Crystal record: Ba3RhO6 (C2/m)

This crystal was modelled from Ba3IrO6 (C2/m) by replacing Ir by Rh.

Structure relaxed by r2SCAN in our DFT code. Relaxed separately: the hybrid HSE06 (our DFT code) and PBEsol (our DFT code).

Computing times, on virtual CPUs of a shared AMD EPYC server
Method | k-points | One run
r2SCAN (our DFT code) | 7×7×6 | 3 min on 1 CPU
PBEsol (our DFT code) | 7×7×6 | 94 s on 1 CPU
r2SCAN (our DFT code, second run) | 7×7×6 | 1.7 min on 1 CPU
HSE06 (our DFT code) | 7×7×6 | 72 s on 12 CPUs
HSE12s (our DFT code) | 7×7×6 | 83 s on 12 CPUs
PBEsol+DMFT (w2dynamics) | 6×6×6 | not given
One run is the wall time to compute the 10-atom cell from scratch, at fixed geometry with those k-points, plus any analysis of its bands, orbitals and charges, which differs between methods. DMFT's k-points and times are for primitive cells, which can have fewer atoms, and one run covers its bands and all the iterations of its loop.

Bulk Ba3RhO6 was computed with parallel spins. At its relaxed geometry under PBEsol, the lower of two antiparallel starts ends about 45 meV per magnetic atom lower, so the moment, gap and stability given are not the ground state's. A review of the runs doubts the spin moment per atom and formation energy from PBEsol (CP2K), as the run may have ended in a false, metastable or unconverged electronic or spin state.

data_Ba3RhO6
_symmetry_space_group_name_H-M 'C2/m'
_symmetry_Int_Tables_number 12
_cell_length_a 10.427
_cell_length_b 6.04
_cell_length_c 6.325
_cell_angle_alpha 90
_cell_angle_beta 123.16
_cell_angle_gamma 90
loop_
_atom_site_label
_atom_site_fract_x
_atom_site_fract_y
_atom_site_fract_z
O1 0.2931 0 0.2063
O2 0.0546 0.2744 0.3455
Ba1 0 0 0
Ba2 0.2402 0 0.7249
Rh1 0 0.5 0.5

Band gap (eV): r2SCAN gives 0.13, HSE06 gives 0.96, PBEsol gives 0.00
Formation energy (eV/atom): r2SCAN gives −2.095, HSE06 gives −1.852, PBEsol gives −1.967
Spin moment per atom (μB): r2SCAN gives 0.30, HSE06 gives 0.30, PBEsol gives 0.29
Volume per atom (Å³): r2SCAN gives 16.68, HSE06 gives 16.54, PBEsol gives 16.24

The r2SCAN gap is so narrow that the bands may be crossed or inverted. Local-orbital PBEsol in the program CP2K disagrees on the spin moment per atom, giving 0.00 μB. Dynamical mean-field theory (PBEsol+DMFT in w2dynamics; U = 4.5 eV and J = 0.67 eV on Rh d; a static U of 8 eV on O p) describes the paramagnet at 600 K. Such results depend on U and J, and a gap is typically 0.6 eV off. The paramagnet is an insulator, whose states are 35% Rh d just below the gap and 57% just above. It has a gap of about 0.4 eV and unscreened d moments of up to 1.9 μB.

At 0 K, r2SCAN finds no imaginary vibration at the zone centre, though PBEsol finds almost no stiffness against one strain.